Relaxed structures from a DFT study of Fe on Hf's site in HfZrO4 (Cmmm)

They can include metastable forms and reference structures, such as a clean host or a free molecule. Learned potentials proposed many of the starting structures, and made any amorphous part.

A periodic cell (FeHf23O96Zr24, atomic moments summing to 3.9 μB), relaxed in r2SCAN:
144
Lattice="-13.71 0 0 -6.855 -6.8707 9.7154 -6.855 6.8707 9.7154" pbc="T T T"
O -11.612 0 0
O -8.932 0 0
Hf -6.855 0 0
O -4.778 0 0
O -2.098 0 0
Fe 0 0 0
Zr -10.31 0 1.592
Zr -3.4 0 1.592
O -15.781 -0.001 3.225
Hf -13.71 0.003 3.179
O -11.639 -0.001 3.225
O -8.936 0 3.238
Hf -6.855 -0.001 3.234
O -4.774 0 3.238
Zr -13.71 -3.425 4.849
O -13.71 -1.312 4.812
Zr -10.275 0 4.845
Zr -3.435 0 4.845
O -13.71 1.314 4.812
Zr -13.71 3.427 4.849
O -10.273 -2.114 4.859
O -3.438 -2.114 4.859
O -6.855 -1.329 4.865
O -6.855 1.328 4.865
O -10.273 2.114 4.858
O -3.437 2.114 4.858
O -8.196 -3.472 6.499
O -5.514 -3.474 6.499
Hf -17.134 -3.438 6.479
O -15.054 -3.423 6.467
O -12.366 -3.423 6.467
Hf -10.286 -3.438 6.479
O -15.789 0 6.466
Hf -13.71 0 6.454
O -11.631 0 6.466
O -8.937 0 6.476
Hf -6.855 0 6.473
O -4.774 0 6.476
Hf -17.134 3.438 6.479
O -15.054 3.424 6.467
O -12.366 3.423 6.468
Hf -10.286 3.438 6.479
O -8.196 3.471 6.498
O -5.514 3.471 6.498
O -13.71 -5.543 8.095
O -17.124 -4.753 8.097
O -10.296 -4.753 8.097
Zr -13.71 -3.43 8.093
Zr -6.855 -3.44 8.119
O -17.134 -2.11 8.092
O -10.287 -2.11 8.092
O -13.71 -1.318 8.084
O -6.855 -1.331 8.097
Zr -17.132 0 8.092
Zr -10.288 0 8.092
O -13.71 1.319 8.085
O -6.855 1.33 8.097
O -17.133 2.11 8.092
O -10.287 2.11 8.093
Zr -13.71 3.431 8.093
Zr -6.855 3.441 8.118
O -17.125 4.753 8.097
O -10.295 4.753 8.097
O -13.71 5.544 8.095
O -6.855 -5.614 8.259
O -6.854 5.608 8.251
O -19.212 -3.413 9.716
Hf -17.131 -3.434 9.716
O -15.052 -3.423 9.715
O -12.368 -3.423 9.716
Hf -10.289 -3.434 9.716
O -8.208 -3.412 9.715
O -18.483 0 9.715
O -15.789 0 9.716
Hf -13.71 0 9.716
O -11.631 0 9.715
O -8.937 0 9.716
Hf -6.855 0 9.715
O -19.212 3.413 9.716
Hf -17.131 3.435 9.715
O -15.052 3.424 9.715
O -12.368 3.423 9.716
Hf -10.29 3.435 9.715
O -8.208 3.413 9.715
O -20.566 -5.608 11.18
O -20.565 5.614 11.172
O -13.71 -5.544 11.336
O -17.125 -4.753 11.334
O -10.295 -4.753 11.334
Zr -20.565 -3.441 11.313
Zr -13.71 -3.431 11.338
O -17.133 -2.11 11.338
O -10.287 -2.11 11.339
O -20.565 -1.329 11.334
O -13.71 -1.318 11.346
Zr -17.132 0 11.339
Zr -10.288 0 11.339
O -20.565 1.331 11.334
O -13.71 1.318 11.347
O -17.133 2.11 11.338
O -10.287 2.11 11.339
Zr -20.565 3.44 11.312
Zr -13.71 3.431 11.338
O -17.124 4.753 11.334
O -10.296 4.753 11.334
O -13.71 5.544 11.336
O -21.906 -3.47 12.933
O -19.224 -3.47 12.933
O -21.906 3.474 12.932
O -19.224 3.473 12.932
Hf -17.134 -3.437 12.952
O -15.054 -3.423 12.963
O -12.366 -3.424 12.963
Hf -10.286 -3.437 12.952
O -22.646 0 12.955
Hf -20.565 0 12.958
O -18.483 0.001 12.955
O -15.789 0 12.965
Hf -13.71 0 12.977
O -11.631 0 12.965
Hf -17.134 3.438 12.952
O -15.054 3.423 12.964
O -12.366 3.423 12.964
Hf -10.286 3.438 12.952
Zr -13.71 -3.427 14.582
O -23.983 -2.113 14.573
O -17.147 -2.113 14.573
O -20.565 -1.328 14.566
O -13.71 -1.314 14.619
Zr -23.985 0 14.586
Zr -17.145 0 14.586
O -20.565 1.33 14.565
O -13.71 1.313 14.619
O -23.982 2.114 14.572
O -17.147 2.114 14.572
Zr -13.71 3.425 14.582
O -22.646 0 16.193
Hf -20.565 0.001 16.197
O -18.484 0.001 16.193
O -15.781 0.001 16.206
O -11.639 0.001 16.205
Hf -13.71 -0.003 16.253
Zr -24.02 0 17.839
Zr -17.11 0 17.839

A periodic cell (FeHf23O96Zr24, charge +2, atomic moments summing to 3.8 μB), relaxed in r2SCAN:
144
Lattice="-13.71 0 0 -6.855 -6.8707 9.7154 -6.855 6.8707 9.7154" pbc="T T T"
O -11.787 0.002 0.001
O -8.973 -0.001 0
Hf -6.855 0 0
O -4.737 0.001 0
O -1.923 -0.001 0
Zr -10.301 0 1.628
Zr -3.409 0 1.628
O -15.775 0 3.227
Hf -13.71 -0.001 3.209
O -11.646 0.001 3.227
O -8.948 0 3.222
Hf -6.855 0 3.231
O -4.762 0.001 3.222
O -13.709 -1.312 4.815
O -13.711 1.313 4.815
Zr -13.71 -3.428 4.851
O -10.271 -2.112 4.862
O -3.441 -2.112 4.862
O -6.854 -1.326 4.858
Zr -17.14 0 4.866
Zr -10.28 0 4.866
O -6.856 1.327 4.858
O -10.268 2.113 4.862
O -3.44 2.113 4.862
Zr -13.71 3.428 4.851
O -8.194 -3.477 6.499
O -5.516 -3.479 6.499
Hf -17.136 -3.439 6.478
O -15.056 -3.429 6.47
O -12.364 -3.431 6.47
Hf -10.284 -3.439 6.478
O -15.788 0 6.468
Hf -13.71 0 6.466
O -11.632 0.002 6.468
O -8.935 -0.001 6.474
Hf -6.855 0.001 6.466
O -4.775 0.001 6.474
Hf -17.136 3.439 6.478
O -15.056 3.431 6.469
O -12.364 3.429 6.47
Hf -10.284 3.439 6.478
O -8.194 3.479 6.499
O -5.515 3.478 6.499
O -13.711 -5.549 8.1
O -17.14 -4.763 8.104
O -10.277 -4.762 8.104
Zr -13.71 -3.429 8.093
Zr -6.855 -3.419 8.117
O -17.135 -2.112 8.091
O -10.287 -2.112 8.091
O -13.709 -1.319 8.086
O -6.854 -1.327 8.095
Zr -17.133 0 8.095
Zr -10.287 0 8.095
O -13.711 1.32 8.086
O -6.856 1.328 8.094
O -17.133 2.113 8.091
O -10.285 2.113 8.091
Zr -13.71 3.429 8.093
Zr -6.855 3.424 8.118
O -17.142 4.763 8.105
O -10.279 4.763 8.104
O -13.709 5.549 8.1
O -6.856 -5.626 8.286
O -6.854 5.625 8.281
Fe -6.855 -6.868 9.716
O -19.214 -3.411 9.716
Hf -17.13 -3.429 9.716
O -15.053 -3.425 9.715
O -12.367 -3.427 9.716
Hf -10.29 -3.429 9.715
O -8.205 -3.409 9.716
O -18.483 0.002 9.716
O -15.792 -0.001 9.716
Hf -13.71 0 9.716
O -11.628 0.001 9.716
O -8.937 0 9.716
Hf -6.855 0.003 9.716
O -19.215 3.41 9.715
Hf -17.13 3.429 9.716
O -15.053 3.428 9.716
O -12.367 3.426 9.716
Hf -10.29 3.429 9.715
O -8.206 3.412 9.716
O -20.566 -5.626 11.146
O -20.564 5.626 11.148
O -13.711 -5.549 11.332
O -17.14 -4.762 11.327
O -10.278 -4.763 11.326
Zr -20.565 -3.419 11.313
Zr -13.71 -3.429 11.338
O -17.135 -2.112 11.34
O -10.286 -2.112 11.34
O -20.564 -1.327 11.336
O -13.709 -1.319 11.345
Zr -17.133 0.001 11.336
Zr -10.287 0 11.336
O -20.566 1.329 11.337
O -13.711 1.319 11.345
O -17.133 2.113 11.34
O -10.285 2.113 11.34
Zr -20.565 3.424 11.314
Zr -13.71 3.429 11.338
O -17.143 4.763 11.327
O -10.279 4.763 11.327
O -13.709 5.55 11.331
O -21.904 -3.478 12.932
O -19.226 -3.479 12.932
O -21.904 3.48 12.932
O -19.226 3.477 12.932
Hf -17.136 -3.439 12.953
O -15.056 -3.429 12.961
O -12.364 -3.43 12.961
Hf -10.284 -3.439 12.953
O -22.645 0 12.958
Hf -20.565 0.001 12.965
O -18.485 0.002 12.958
O -15.788 -0.001 12.963
Hf -13.71 0.001 12.965
O -11.632 0.001 12.963
Hf -17.136 3.439 12.953
O -15.056 3.431 12.962
O -12.364 3.429 12.962
Hf -10.284 3.439 12.953
Zr -13.71 -3.429 14.58
O -23.98 -2.112 14.569
O -17.151 -2.112 14.569
O -20.564 -1.326 14.573
O -13.709 -1.313 14.616
Zr -17.14 0.001 14.565
Zr -10.28 0 14.565
O -20.566 1.326 14.574
O -13.711 1.313 14.616
O -23.978 2.113 14.569
O -17.149 2.113 14.569
Zr -13.71 3.428 14.58
O -22.658 -0.001 16.209
Hf -20.565 0 16.201
O -18.472 0.001 16.209
O -15.775 0 16.204
Hf -13.71 -0.001 16.223
O -11.645 0.002 16.204
Zr -24.011 0 17.803
Zr -17.119 0.001 17.803

A periodic cell (FeHf23O96Zr24, charge -3, atomic moments summing to 3.1 μB), relaxed in r2SCAN:
144
Lattice="-13.71 0 0 -6.855 -6.8707 9.7154 -6.855 6.8707 9.7154" pbc="T T T"
O -11.636 -0.002 0.023
Hf -6.855 0 0
O -4.777 0.001 0.007
Fe 0 0 0
Zr -10.323 0 1.587
Zr -3.35 0 1.584
Hf -13.704 0 3.166
O -11.622 0.001 3.248
O -8.929 0 3.238
Hf -6.849 0 3.241
O -4.772 0 3.222
O -15.786 -0.001 3.259
O -6.85 -1.321 4.849
Zr -10.272 0 4.836
Zr -3.443 0 4.833
O -6.851 1.321 4.849
Zr -13.71 -3.428 4.854
O -17.131 -2.113 4.852
O -10.292 -2.113 4.852
O -13.706 -1.333 4.876
O -13.707 1.333 4.876
O -17.13 2.113 4.852
O -10.291 2.113 4.852
Zr -13.71 3.428 4.853
Hf -13.71 0 6.447
Hf -17.142 -3.432 6.477
O -15.064 -3.44 6.482
O -12.357 -3.439 6.482
Hf -10.278 -3.432 6.476
O -8.214 -3.395 6.462
O -5.496 -3.397 6.463
O -15.793 0 6.473
O -11.626 0 6.477
O -8.937 0 6.476
Hf -6.854 0 6.492
O -4.772 0 6.478
Hf -17.142 3.432 6.477
O -15.063 3.441 6.482
O -12.357 3.439 6.482
Hf -10.277 3.432 6.476
O -8.214 3.395 6.462
O -5.497 3.396 6.463
O -6.859 -5.478 7.985
O -6.857 5.478 7.984
O -13.708 -5.544 8.101
O -17.152 -4.751 8.094
O -10.28 -4.749 8.092
Zr -6.854 -3.478 8.101
Zr -13.709 -3.434 8.095
O -17.127 -2.108 8.098
O -10.292 -2.107 8.098
O -13.71 -1.323 8.099
O -6.855 -1.312 8.091
Zr -17.133 0 8.087
Zr -10.281 0 8.09
O -13.711 1.323 8.099
O -6.856 1.313 8.092
O -17.126 2.108 8.098
O -10.291 2.107 8.098
Zr -13.709 3.435 8.095
Zr -6.854 3.478 8.102
O -10.28 4.749 8.093
O -17.152 4.75 8.094
O -13.707 5.544 8.101
O -19.209 -3.41 9.716
Hf -17.145 -3.438 9.716
O -15.063 -3.435 9.714
O -12.357 -3.436 9.717
Hf -10.275 -3.438 9.715
O -8.211 -3.409 9.714
O -18.476 0.001 9.712
O -15.791 0 9.717
Hf -13.71 0 9.715
O -11.629 0 9.714
O -8.944 -0.001 9.719
Hf -6.855 0 9.715
O -19.209 3.409 9.716
Hf -17.145 3.438 9.716
O -15.063 3.436 9.714
O -12.357 3.435 9.717
Hf -10.275 3.438 9.715
O -8.211 3.41 9.714
O -13.713 -5.544 11.33
O -10.268 -4.751 11.337
O -17.14 -4.749 11.338
Zr -20.566 -3.478 11.329
Zr -13.711 -3.434 11.336
O -17.129 -2.107 11.333
O -10.294 -2.108 11.333
O -20.564 -1.312 11.339
O -13.71 -1.323 11.332
Zr -17.139 0 11.341
Zr -10.287 0 11.344
O -20.564 1.313 11.339
O -13.71 1.323 11.332
O -17.128 2.107 11.333
O -10.293 2.108 11.333
Zr -13.711 3.435 11.337
Zr -20.566 3.478 11.33
O -17.14 4.749 11.338
O -10.268 4.751 11.337
O -13.713 5.544 11.33
O -20.563 -5.478 11.446
O -20.561 5.478 11.446
O -15.063 -3.439 12.949
O -12.357 -3.441 12.949
Hf -20.565 0 12.939
O -15.063 3.439 12.949
O -12.357 3.44 12.948
O -21.924 -3.396 12.968
O -19.206 -3.395 12.969
Hf -17.142 -3.432 12.954
Hf -10.278 -3.432 12.954
O -22.648 0 12.953
O -18.483 0 12.955
O -15.795 0 12.953
Hf -13.71 0 12.983
O -11.627 0 12.958
O -21.924 3.398 12.968
O -19.206 3.395 12.969
Hf -17.142 3.432 12.954
Hf -10.278 3.432 12.954
Zr -13.71 -3.428 14.577
O -17.128 -2.113 14.579
O -10.29 -2.113 14.579
O -20.569 -1.321 14.582
O -13.713 -1.333 14.555
Zr -23.977 0 14.598
Zr -17.148 0 14.595
O -20.569 1.321 14.582
O -13.714 1.333 14.555
O -17.128 2.113 14.579
O -10.289 2.113 14.578
Zr -13.71 3.428 14.578
O -22.648 0 16.209
Hf -20.571 0 16.19
O -18.491 0 16.193
O -15.798 -0.001 16.183
O -11.634 0.001 16.172
Hf -13.716 0 16.265
Zr -24.07 0 17.846
Zr -17.097 0 17.844
O -22.644 -0.001 19.424
O -15.784 0.002 19.408

A periodic cell (FeHf23O96Zr24, charge -1, atomic moments summing to 4.9 μB), relaxed in r2SCAN:
144
Lattice="-13.71 0 0 -6.855 -6.8707 9.7154 -6.855 6.8707 9.7154" pbc="T T T"
O -11.656 0 0
O -8.944 0 0
Hf -6.855 0 0
O -4.766 0 0
O -2.054 0 0
Fe 0 0 0
Zr -10.326 0 1.598
Zr -3.384 0 1.598
O -15.791 -0.001 3.243
Hf -13.71 0 3.174
O -11.629 -0.001 3.243
O -8.938 0 3.228
Hf -6.855 0 3.241
O -4.772 0.001 3.228
O -13.71 -1.324 4.842
Zr -10.271 0 4.846
Zr -3.439 0 4.846
O -13.71 1.324 4.842
Zr -13.71 -3.43 4.854
O -10.279 -2.113 4.856
O -3.431 -2.113 4.856
O -6.855 -1.324 4.859
O -6.855 1.324 4.859
O -10.279 2.113 4.855
O -3.43 2.113 4.855
Zr -13.71 3.43 4.854
Hf -17.138 -3.434 6.477
O -15.056 -3.434 6.477
O -12.364 -3.434 6.477
Hf -10.282 -3.434 6.477
O -8.205 -3.434 6.474
O -5.505 -3.434 6.474
O -15.792 0 6.468
Hf -13.71 0 6.452
O -11.628 0 6.468
O -8.937 0 6.478
Hf -6.855 0 6.49
O -4.773 0 6.477
Hf -17.138 3.433 6.477
O -15.056 3.434 6.477
O -12.364 3.434 6.477
Hf -10.282 3.433 6.477
O -8.205 3.433 6.474
O -5.505 3.433 6.474
O -13.71 -5.546 8.098
O -6.855 -5.544 8.117
O -17.14 -4.752 8.096
O -10.28 -4.752 8.096
Zr -6.855 -3.472 8.104
Zr -13.71 -3.432 8.095
O -17.131 -2.111 8.094
O -10.289 -2.111 8.094
O -13.71 -1.321 8.09
O -6.855 -1.322 8.096
Zr -17.134 0 8.091
Zr -10.287 0 8.091
O -13.71 1.321 8.09
O -6.855 1.322 8.096
O -17.131 2.111 8.094
O -10.289 2.111 8.094
Zr -13.71 3.432 8.095
Zr -6.855 3.472 8.104
O -17.14 4.752 8.096
O -10.28 4.752 8.095
O -13.71 5.546 8.098
O -6.855 5.544 8.116
O -19.214 -3.417 9.716
Hf -17.141 -3.433 9.715
O -15.056 -3.431 9.716
O -12.364 -3.432 9.716
Hf -10.279 -3.433 9.715
O -8.206 -3.417 9.716
O -18.476 0 9.715
O -15.789 0 9.716
Hf -13.71 0 9.716
O -11.63 0 9.715
O -8.944 0 9.716
Hf -6.855 0 9.716
O -19.214 3.417 9.715
Hf -17.141 3.433 9.716
O -15.056 3.432 9.715
O -12.364 3.431 9.716
Hf -10.279 3.433 9.716
O -8.206 3.417 9.715
O -20.565 -5.544 11.315
O -13.71 -5.546 11.333
O -17.14 -4.752 11.336
O -10.28 -4.752 11.335
Zr -20.565 -3.472 11.327
Zr -13.71 -3.432 11.336
O -17.131 -2.111 11.337
O -10.289 -2.111 11.337
O -20.565 -1.322 11.335
O -13.71 -1.321 11.341
Zr -17.133 0 11.34
Zr -10.286 0 11.34
O -20.565 1.322 11.335
O -13.71 1.321 11.341
O -17.131 2.111 11.337
O -10.289 2.111 11.337
Zr -13.71 3.432 11.336
Zr -20.565 3.472 11.327
O -17.14 4.752 11.335
O -10.28 4.752 11.335
O -20.565 5.544 11.314
O -13.71 5.546 11.333
Hf -20.565 0 12.941
O -21.915 -3.433 12.957
O -19.215 -3.433 12.957
Hf -17.138 -3.433 12.954
O -15.056 -3.434 12.954
O -12.364 -3.434 12.954
Hf -10.282 -3.433 12.954
O -22.647 0 12.954
O -18.482 0 12.953
O -15.792 0 12.963
Hf -13.71 0 12.979
O -11.628 0 12.963
O -21.915 3.435 12.957
O -19.215 3.434 12.957
Hf -17.138 3.434 12.954
O -15.056 3.434 12.954
O -12.364 3.434 12.954
Hf -10.282 3.434 12.954
Zr -13.71 -3.43 14.577
O -23.99 -2.113 14.576
O -17.141 -2.113 14.576
O -20.565 -1.324 14.572
O -13.71 -1.324 14.589
Zr -23.981 0 14.585
Zr -17.149 0 14.585
O -20.565 1.324 14.572
O -13.71 1.324 14.589
O -23.989 2.113 14.575
O -17.141 2.113 14.575
Zr -13.71 3.43 14.577
O -22.648 -0.001 16.203
Hf -20.565 0 16.191
O -18.482 0 16.203
O -15.791 0.001 16.188
O -11.628 0.001 16.188
Hf -13.71 0 16.257
Zr -24.036 0 17.833
Zr -17.094 0 17.833

A periodic cell (FeHf23O96Zr24, charge +1, atomic moments summing to 2.9 μB), relaxed in r2SCAN:
144
Lattice="-13.71 0 0 -6.855 -6.8707 9.7154 -6.855 6.8707 9.7154" pbc="T T T"
O -11.763 0 0
O -8.971 0 0
Hf -6.855 0 0
O -4.739 0 0
O -1.947 0 0
Fe 0 0 0
Zr -10.315 0 1.617
Zr -3.394 0 1.617
O -15.775 0 3.228
Hf -13.71 0 3.198
O -11.644 0 3.228
O -8.949 0 3.219
Hf -6.855 0 3.229
O -4.761 0 3.219
O -13.71 -1.311 4.811
O -13.71 1.312 4.811
Zr -13.71 -3.428 4.852
O -10.27 -2.112 4.86
O -3.44 -2.112 4.86
O -6.855 -1.325 4.859
Zr -10.277 0 4.86
Zr -3.433 0 4.86
O -6.855 1.326 4.859
O -10.27 2.113 4.86
O -3.44 2.113 4.86
Zr -13.71 3.428 4.851
O -8.194 -3.477 6.498
O -5.516 -3.478 6.498
Hf -17.135 -3.438 6.479
O -15.055 -3.427 6.469
O -12.365 -3.428 6.469
Hf -10.285 -3.438 6.479
O -15.789 0 6.466
Hf -13.71 0 6.463
O -11.631 0 6.466
O -8.935 0 6.474
Hf -6.855 0 6.469
O -4.774 0 6.474
Hf -17.135 3.439 6.479
O -15.055 3.428 6.469
O -12.365 3.428 6.469
Hf -10.285 3.439 6.479
O -8.194 3.478 6.498
O -5.516 3.478 6.498
O -13.71 -5.548 8.1
O -17.139 -4.759 8.101
O -10.28 -4.759 8.101
Zr -13.71 -3.428 8.094
Zr -6.855 -3.429 8.118
O -17.135 -2.112 8.091
O -10.286 -2.112 8.091
O -13.71 -1.319 8.085
O -6.855 -1.33 8.095
Zr -17.132 0 8.095
Zr -10.288 0 8.095
O -13.71 1.319 8.085
O -6.855 1.329 8.095
O -17.134 2.112 8.091
O -10.285 2.112 8.091
Zr -13.71 3.429 8.094
Zr -6.855 3.428 8.119
O -17.14 4.76 8.101
O -10.281 4.76 8.101
O -13.71 5.549 8.1
O -6.855 -5.625 8.284
O -6.854 5.625 8.284
O -19.215 -3.41 9.716
Hf -17.131 -3.431 9.716
O -15.054 -3.426 9.715
O -12.366 -3.427 9.716
Hf -10.289 -3.431 9.715
O -8.205 -3.409 9.715
O -18.483 0 9.715
O -15.791 0 9.716
Hf -13.71 0 9.715
O -11.629 0 9.715
O -8.937 0 9.716
Hf -6.855 0 9.716
O -19.215 3.409 9.716
Hf -17.131 3.431 9.716
O -15.054 3.427 9.715
O -12.367 3.427 9.716
Hf -10.289 3.431 9.716
O -8.205 3.41 9.715
O -20.565 -5.626 11.147
O -20.565 5.625 11.147
O -13.71 -5.548 11.331
O -17.139 -4.759 11.33
O -10.28 -4.759 11.33
Zr -20.565 -3.428 11.312
Zr -13.71 -3.428 11.337
O -17.135 -2.112 11.34
O -10.286 -2.112 11.34
O -20.565 -1.329 11.336
O -13.71 -1.319 11.346
Zr -17.132 0 11.336
Zr -10.288 0 11.336
O -20.565 1.33 11.336
O -13.71 1.319 11.346
O -17.134 2.112 11.34
O -10.285 2.112 11.34
Zr -20.565 3.429 11.312
Zr -13.71 3.429 11.337
O -17.139 4.76 11.33
O -10.281 4.76 11.33
O -13.71 5.549 11.331
O -21.904 -3.478 12.933
O -19.226 -3.478 12.933
O -21.904 3.478 12.933
O -19.226 3.477 12.933
Hf -17.135 -3.438 12.952
O -15.055 -3.427 12.962
O -12.365 -3.428 12.962
Hf -10.285 -3.439 12.952
O -22.646 0 12.957
Hf -20.565 0 12.963
O -18.485 0.001 12.957
O -15.789 0 12.965
Hf -13.71 0 12.968
O -11.631 0 12.965
Hf -17.135 3.439 12.952
O -15.055 3.428 12.962
O -12.365 3.428 12.962
Hf -10.285 3.439 12.952
Zr -13.71 -3.428 14.579
O -23.98 -2.112 14.57
O -17.15 -2.112 14.571
O -20.565 -1.326 14.572
O -13.71 -1.311 14.62
Zr -23.987 0 14.571
Zr -17.143 0 14.571
O -20.565 1.326 14.572
O -13.71 1.312 14.62
O -23.98 2.113 14.571
O -17.15 2.113 14.571
Zr -13.71 3.428 14.579
O -22.659 0 16.212
Hf -20.565 0 16.201
O -18.471 0 16.212
O -15.776 0 16.203
Hf -13.71 0 16.233
O -11.645 0 16.203
Zr -24.026 0 17.814
Zr -17.105 0 17.814

A periodic cell (FeHf23O96Zr24, charge -3, atomic moments summing to 3.1 μB), relaxed in r2SCAN:
144
Lattice="-13.71 0 0 -6.855 -6.8707 9.7154 -6.855 6.8707 9.7154" pbc="T T T"
Fe -13.695 0 0.022
O -8.916 0 0.026
Hf -6.853 0 0.003
O -2.072 -0.001 0.045
Zr -10.379 0 1.577
Zr -3.409 0 1.59
O -15.801 0.001 3.246
Hf -13.721 0 3.167
O -8.931 -0.001 3.224
Hf -6.866 0 3.246
O -11.648 -0.001 3.277
O -4.789 0 3.256
Zr -10.26 0 4.821
Zr -3.433 0 4.834
Zr -13.71 -3.428 4.855
Zr -6.855 -3.442 4.869
O -17.124 -2.115 4.857
O -10.289 -2.116 4.857
O -13.72 -1.335 4.888
O -6.862 -1.323 4.855
O -13.721 1.335 4.888
O -6.862 1.322 4.854
O -17.123 2.115 4.857
O -10.288 2.116 4.856
Zr -13.71 3.428 4.855
Zr -6.855 3.442 4.868
Hf -17.142 -3.433 6.481
O -15.059 -3.44 6.484
O -12.361 -3.441 6.487
Hf -10.278 -3.433 6.48
O -8.212 -3.392 6.464
O -5.498 -3.393 6.465
O -15.794 -0.001 6.489
Hf -13.708 0 6.456
O -11.63 0.001 6.476
O -8.936 0 6.486
Hf -6.856 0 6.497
O -4.775 0.001 6.478
Hf -17.142 3.433 6.481
O -15.059 3.441 6.484
O -12.361 3.441 6.487
Hf -10.278 3.433 6.48
O -8.212 3.392 6.463
O -5.499 3.392 6.465
O -6.862 -5.472 7.982
O -6.862 5.472 7.982
O -13.714 -5.542 8.103
O -17.129 -4.744 8.095
O -10.262 -4.748 8.097
Zr -6.857 -3.478 8.107
Zr -13.712 -3.435 8.097
O -17.13 -2.109 8.102
O -10.297 -2.111 8.101
O -13.709 -1.327 8.107
O -6.853 -1.311 8.096
Zr -17.142 0 8.092
Zr -10.292 0 8.084
O -13.71 1.327 8.107
O -6.853 1.311 8.096
O -17.13 2.11 8.102
O -10.297 2.112 8.101
Zr -13.713 3.435 8.097
Zr -6.857 3.478 8.107
O -17.13 4.744 8.096
O -10.262 4.748 8.097
O -13.713 5.542 8.102
O -19.211 -3.41 9.718
Hf -17.144 -3.439 9.719
O -15.059 -3.437 9.722
O -12.361 -3.436 9.717
Hf -10.277 -3.438 9.72
O -8.21 -3.406 9.721
O -18.478 0 9.726
O -15.789 0 9.717
Hf -13.709 0 9.72
O -11.631 0 9.722
O -8.943 0 9.715
Hf -6.857 0 9.718
O -19.211 3.409 9.718
Hf -17.143 3.439 9.719
O -15.059 3.438 9.722
O -12.361 3.436 9.717
Hf -10.277 3.438 9.72
O -8.21 3.407 9.721
O -13.697 -5.542 11.334
O -17.159 -4.748 11.341
O -10.289 -4.745 11.344
Zr -20.564 -3.474 11.333
Zr -13.707 -3.436 11.342
O -17.124 -2.111 11.338
O -10.291 -2.11 11.338
O -20.566 -1.311 11.344
O -13.711 -1.327 11.333
Zr -17.129 0 11.349
Zr -10.279 0 11.347
O -20.567 1.311 11.344
O -13.711 1.328 11.333
O -17.123 2.111 11.338
O -10.29 2.11 11.338
Zr -13.707 3.436 11.342
Zr -20.564 3.475 11.333
O -17.16 4.748 11.34
O -10.289 4.746 11.344
O -13.696 5.542 11.334
O -20.573 -5.471 11.457
O -20.573 5.471 11.457
Hf -20.566 0 12.943
O -21.922 -3.39 12.975
O -19.208 -3.395 12.974
Hf -17.142 -3.434 12.957
O -15.059 -3.443 12.951
O -12.361 -3.439 12.956
Hf -10.278 -3.432 12.959
O -22.645 -0.001 12.961
O -18.481 0 12.954
O -15.791 0 12.962
Hf -13.708 0 12.985
O -11.627 0.001 12.951
O -21.922 3.391 12.974
O -19.209 3.396 12.974
Hf -17.142 3.434 12.957
O -15.059 3.444 12.951
O -12.361 3.438 12.956
Hf -10.279 3.432 12.959
O -17.13 -2.115 14.581
O -10.298 -2.115 14.582
O -20.553 -1.323 14.584
O -13.704 -1.335 14.552
Zr -23.988 0 14.611
Zr -17.156 0 14.609
O -20.553 1.323 14.584
O -13.705 1.336 14.552
O -17.13 2.115 14.58
O -10.297 2.116 14.582
O -22.625 0 16.176
Hf -20.552 0 16.193
O -18.479 0.001 16.212
O -15.782 0.001 16.168
O -11.623 -0.001 16.189
Hf -13.695 0 16.275
Zr -24.006 0 17.861
Zr -17.04 0 17.859
O -25.364 0.002 19.381
O -18.488 0 19.413

A periodic cell (FeHf11O48Zr12, charge +2, net moment 4 μB), relaxed in HSE06:
72
Lattice="6.855 -6.8707 0 -6.855 -6.8707 0 0 0 -9.7154" pbc="T T T"
O 0.024 -12.514 -8.314
O 0.024 -1.231 -8.312
Zr 0.01 -10.292 -8.12
O -3.432 -8.975 -8.094
O 3.458 -8.953 -8.116
O -0.003 -8.203 -8.096
Zr -3.444 -6.872 -8.068
O -0.003 -5.54 -8.095
O -3.432 -4.769 -8.094
O 3.458 -4.791 -8.116
Zr 0.01 -3.45 -8.12
Zr 3.327 -6.872 -8.029
O -1.314 -10.374 -6.497
O 1.336 -10.351 -6.494
Hf -3.413 -10.311 -6.48
O -4.799 -6.872 -6.482
O -2.128 -6.872 -6.485
Hf -0.043 -6.872 -6.465
O 2.08 -6.872 -6.462
O 4.758 -6.872 -6.501
Hf 6.836 -6.873 -6.507
Hf -3.413 -3.433 -6.48
O -1.314 -3.371 -6.496
O 1.337 -3.393 -6.493
O -0.013 -12.445 -4.858
Zr 0.01 -10.328 -4.858
O -3.396 -8.982 -4.858
O 3.409 -8.971 -4.858
O -0.024 -8.209 -4.858
Zr -3.466 -6.872 -4.858
Zr 3.469 -6.872 -4.858
O -0.024 -5.536 -4.858
O -3.397 -4.762 -4.858
O 3.41 -4.773 -4.858
Zr 0.01 -3.417 -4.858
O -0.013 -1.3 -4.858
Hf -0.043 -6.872 -3.25
O 2.08 -6.872 -3.254
O -1.314 -10.373 -3.219
O 1.337 -10.351 -3.223
Hf -3.413 -10.31 -3.236
O -4.799 -6.872 -3.235
O -2.128 -6.872 -3.231
O 4.758 -6.872 -3.215
Hf 6.836 -6.873 -3.208
Hf -3.413 -3.434 -3.236
O -1.314 -3.371 -3.22
O 1.337 -3.393 -3.223
Zr 3.328 -6.872 -1.687
Zr 0.01 -10.293 -1.596
O -3.433 -8.975 -1.622
O 3.459 -8.953 -1.6
O -0.003 -8.204 -1.62
Zr -3.445 -6.872 -1.649
O -0.003 -5.54 -1.621
O -3.433 -4.769 -1.622
O 3.459 -4.791 -1.6
Zr 0.01 -3.449 -1.596
O 0.025 -12.513 -1.403
O 0.025 -1.232 -1.405
Hf -3.418 -10.296 0
O -1.325 -10.28 0
O 1.346 -10.277 0
Fe -6.712 -6.871 0
O -4.901 -6.872 0
O -2.15 -6.872 0
Hf -0.031 -6.87 -0.001
O 2.112 -6.872 -0.001
O 5.006 -6.872 0
O -1.325 -3.464 0
O 1.346 -3.466 0
Hf -3.418 -3.448 0
